Relaxed structures: Bi3Te2Se

Biaxial strain was applied to Bi3Te2Se in the (0001) plane. Positive strain is tensile. Indices refer to the conventional cell of the ordered crystal (P3m1). The atoms and the rest of the lattice relaxed, so that the only stress is the imposed one.

Bi3Te2Se (P3m1), -0.8% biaxial strain in the (0001) plane, relaxed in PBE+D3(BJ):
{"group": "P3m1", "cell": {"a": 4.319, "c": 23.645}, "sites": [["Bi", "1a", 0, 0, 0.4686], ["Bi", "1a", 0, 0, 0.7221], ["Bi", "1b", "1/3", "2/3", 0.1145], ["Bi", "1b", "1/3", "2/3", 0.875], ["Bi", "1c", "2/3", "1/3", 0.2882], ["Bi", "1c", "2/3", "1/3", 0.5417], ["Se", "1a", 0, 0, 0.9375], ["Se", "1c", "2/3", "1/3", 0.7982], ["Te", "1a", 0, 0, 0.2029], ["Te", "1b", "1/3", "2/3", 0.3639], ["Te", "1b", "1/3", "2/3", 0.6469], ["Te", "1c", "2/3", "1/3", 0.0406]]}

Bi3Te2Se (P3m1), -1.6% biaxial strain in the (0001) plane, relaxed in PBE+D3(BJ):
{"group": "P3m1", "cell": {"a": 4.284, "c": 23.868}, "sites": [["Bi", "1a", 0, 0, 0.4685], ["Bi", "1a", 0, 0, 0.722], ["Bi", "1b", "1/3", "2/3", 0.1147], ["Bi", "1b", "1/3", "2/3", 0.8749], ["Bi", "1c", "2/3", "1/3", 0.2881], ["Bi", "1c", "2/3", "1/3", 0.5416], ["Se", "1a", 0, 0, 0.9377], ["Se", "1c", "2/3", "1/3", 0.7982], ["Te", "1a", 0, 0, 0.2029], ["Te", "1b", "1/3", "2/3", 0.3638], ["Te", "1b", "1/3", "2/3", 0.6468], ["Te", "1c", "2/3", "1/3", 0.0408]]}

Bi3Te2Se (P3m1), -2.4% biaxial strain in the (0001) plane, relaxed in PBE+D3(BJ):
{"group": "P3m1", "cell": {"a": 4.249, "c": 24.092}, "sites": [["Bi", "1a", 0, 0, 0.4683], ["Bi", "1a", 0, 0, 0.7219], ["Bi", "1b", "1/3", "2/3", 0.1151], ["Bi", "1b", "1/3", "2/3", 0.8748], ["Bi", "1c", "2/3", "1/3", 0.288], ["Bi", "1c", "2/3", "1/3", 0.5414], ["Se", "1a", 0, 0, 0.9378], ["Se", "1c", "2/3", "1/3", 0.7982], ["Te", "1a", 0, 0, 0.203], ["Te", "1b", "1/3", "2/3", 0.3637], ["Te", "1b", "1/3", "2/3", 0.6468], ["Te", "1c", "2/3", "1/3", 0.0411]]}

Bi3Te2Se (P3m1), -2.4% biaxial strain in the (0001) plane, other dimensions held, relaxed in PBE+D3(BJ):
{"group": "P3m1", "cell": {"a": 4.249, "c": 23.428}, "sites": [["Bi", "1a", 0, 0, 0.4678], ["Bi", "1a", 0, 0, 0.7218], ["Bi", "1b", "1/3", "2/3", 0.1135], ["Bi", "1b", "1/3", "2/3", 0.8757], ["Bi", "1c", "2/3", "1/3", 0.2885], ["Bi", "1c", "2/3", "1/3", 0.5426], ["Se", "1a", 0, 0, 0.9398], ["Se", "1c", "2/3", "1/3", 0.7986], ["Te", "1a", 0, 0, 0.2026], ["Te", "1b", "1/3", "2/3", 0.3657], ["Te", "1b", "1/3", "2/3", 0.6452], ["Te", "1c", "2/3", "1/3", 0.0382]]}
